CrIn2O4 (Fd-3m)

This crystal was modelled from MnIn2O4 (Fd-3m) by replacing Mn by Cr.

How was it computed?
The geometry is from PBEsol (Quantum ESPRESSO, 50 Ry cutoff) under symmetry constraints. Values from the machine-learned potential MACE-MPA-0 follow a separate relaxation.

Computing times, on virtual CPUs of a shared server
Method | k-points | One run
PBEsol (Quantum ESPRESSO) | 6×6×6 | 2.5 min on 8 CPUs
r2SCAN (VASP) | 6×6×6 | not given
MACE-MPA-0 | n/a | under 1 s on 1 CPU
One run is the wall time to compute the 14-atom cell from scratch, at fixed geometry with those k-points, plus any analysis of its bands, orbitals and charges, which differs between methods.

A machine-learned potential finds that this structure, once disturbed, distorts and gains at least 21 meV per atom. The density of states is a broadened average over interpolated bands, and can be 20% or more from the value at the Fermi level itself. The orbitals' densities at the program's own Fermi level add up to more than the PBEsol density of states. Two such values in three are over 10% too low, and some by half. PBEsol often misses the gap of magnetic compounds like this one. Bulk CrIn2O4 was computed with one antiparallel order, which can lower its symmetry. At its relaxed geometry under PBEsol, the parallel order ends about 115 meV per magnetic atom lower, so the moment, gap and stability given are not the ground state's.

Where are the atoms?
The crystal is cubic (Fd-3m). Its primitive cell in POSCAR format:
CrIn2O4
1.0
-4.4923 0 4.4923
0 4.4923 4.4923
-4.4923 4.4923 0
O Cr In
8 2 4
Direct
0.13 0.13 0.13
0.1399 0.62 0.62
0.13 0.6101 0.13
0.13 0.13 0.6101
0.62 0.62 0.1399
0.62 0.1399 0.62
0.6101 0.13 0.13
0.62 0.62 0.62
0.75 0.75 0.75
0 0 0
0.375 0.375 0.375
0.375 0.375 0.875
0.375 0.875 0.375
0.875 0.375 0.375

What is known of its stability?
At 0 K, MACE-MPA-0 finds no imaginary vibration at the zone centre.

What does the calculation predict?
Property | PBEsol | MACE-MPA-0
Formation energy (eV/atom) | −1.427 | n/a
Volume per atom (Å³) | 12.95 | 13.68
Bulk modulus (GPa) | n/a | 112
Density of states within 0.4 eV of E_F (states/eV per atom) | 0.47 | n/a

It has no band gap in PBEsol, and the states at the Fermi level are mainly Cr d.